Relaxed structures from a DFT study of interstitial Cu in CdSe (P63mc)

They can include metastable forms and reference structures, such as a clean host or a free molecule. Learned potentials proposed many of the starting structures, and made any amorphous part.

A periodic cell (Cd24CuSe24, net moment 1 μB), relaxed in DD-RSH-CAM:
49
Lattice="8.6326 0 -7.0431 -4.3163 7.476 -7.0431 4.3163 7.476 7.0431" pbc="T T T"
Cu 4.362 7.503 -11.402
Se 4.299 4.966 -7.918
Se 2.142 8.717 -7.92
Se 6.468 8.711 -7.917
Cd 2.144 6.223 -7.059
Cd 6.458 6.213 -7.061
Cd 4.305 9.955 -7.056
Se 4.258 2.538 -4.444
Se 8.643 2.472 -4.435
Se 6.477 6.204 -4.422
Se -2.166 6.254 -4.43
Se 2.145 6.26 -4.421
Se 8.638 9.898 -4.444
Se 0.087 10.018 -4.449
Se 4.357 9.991 -4.419
Se 6.528 13.734 -4.436
Cd 6.342 1.335 -3.49
Cd 0.051 4.97 -3.505
Cd 4.296 5.018 -3.54
Cd 8.643 5.033 -3.505
Cd 2.211 8.742 -3.537
Cd 6.472 8.689 -3.543
Cd -1.991 8.827 -3.481
Cd 8.653 12.302 -3.487
Cd 4.319 12.458 -3.513
Se 2.142 1.24 -0.915
Se -0.017 4.982 -0.886
Se 4.301 4.981 -0.905
Se 8.615 4.963 -0.885
Se 2.154 8.713 -0.902
Se 6.455 8.706 -0.906
Se 10.772 8.707 -0.916
Se -0.005 12.449 -0.915
Se 4.316 12.452 -0.89
Cd -0.021 2.48 -0.069
Cd 10.78 6.214 -0.067
Cd 2.15 13.699 -0.063
Cd 4.287 2.495 -0.045
Cd 2.15 6.226 -0.029
Cd 6.454 6.222 -0.03
Cd 8.613 9.936 -0.039
Cd 0.007 9.964 -0.039
Cd 4.308 9.956 -0.029
Se 2.172 6.203 2.612
Se 6.521 6.251 2.61
Se 4.297 9.986 2.612
Cd 4.361 5.025 3.487
Cd 2.175 8.691 3.485
Cd 6.447 8.733 3.485

A periodic cell (Cd24CuSe24, charge -1), relaxed in DD-RSH-CAM:
49
Lattice="8.6326 0 -7.0431 -4.3163 7.476 -7.0431 4.3163 7.476 7.0431" pbc="T T T"
Cu 4.287 7.431 -12.286
Cd 4.343 4.98 -10.471
Cd 6.503 8.732 -10.484
Cd 2.198 8.761 -10.485
Se 2.235 8.735 -7.85
Se 4.227 5.03 -7.844
Se 6.446 8.63 -7.85
Cd 8.624 2.051 -6.964
Cd 6.51 6.114 -7.028
Cd 2.005 6.218 -7.015
Cd -2.547 6.427 -6.981
Cd 4.372 10.061 -7.026
Cd 6.783 13.883 -7.002
Se 4.416 2.515 -4.475
Se -0.006 9.908 -4.482
Se 8.619 10.034 -4.474
Se 2.158 6.197 -4.356
Se 6.53 6.274 -4.368
Se 4.299 10.029 -4.363
Se 8.679 2.595 -4.254
Se -2.08 6.196 -4.253
Se 6.438 13.701 -4.263
Cd 4.369 4.994 -3.559
Cd 2.161 8.712 -3.555
Cd 6.483 8.782 -3.555
Cd 0.066 4.897 -3.365
Cd 8.695 5.106 -3.381
Cd 4.237 12.49 -3.369
Se 2.274 1.31 -1.083
Se 10.659 8.774 -1.091
Se -0.037 12.3 -1.089
Se 4.376 5.002 -0.913
Se 2.133 8.62 -0.91
Se 6.398 8.768 -0.911
Se 8.807 5.099 -0.759
Se 4.077 12.56 -0.75
Se -0.022 4.724 -0.747
Cd 4.357 2.498 -0.083
Cd 2.108 6.102 -0.073
Cd 6.547 6.256 -0.074
Cd -0.013 9.902 -0.072
Cd 4.222 10.023 -0.07
Cd 8.588 9.981 -0.074
Se 6.48 6.218 2.562
Se 2.165 6.256 2.558
Se 4.37 9.978 2.564
Cd 4.308 4.953 3.345
Cd 2.177 8.768 3.344
Cd 6.549 8.723 3.353
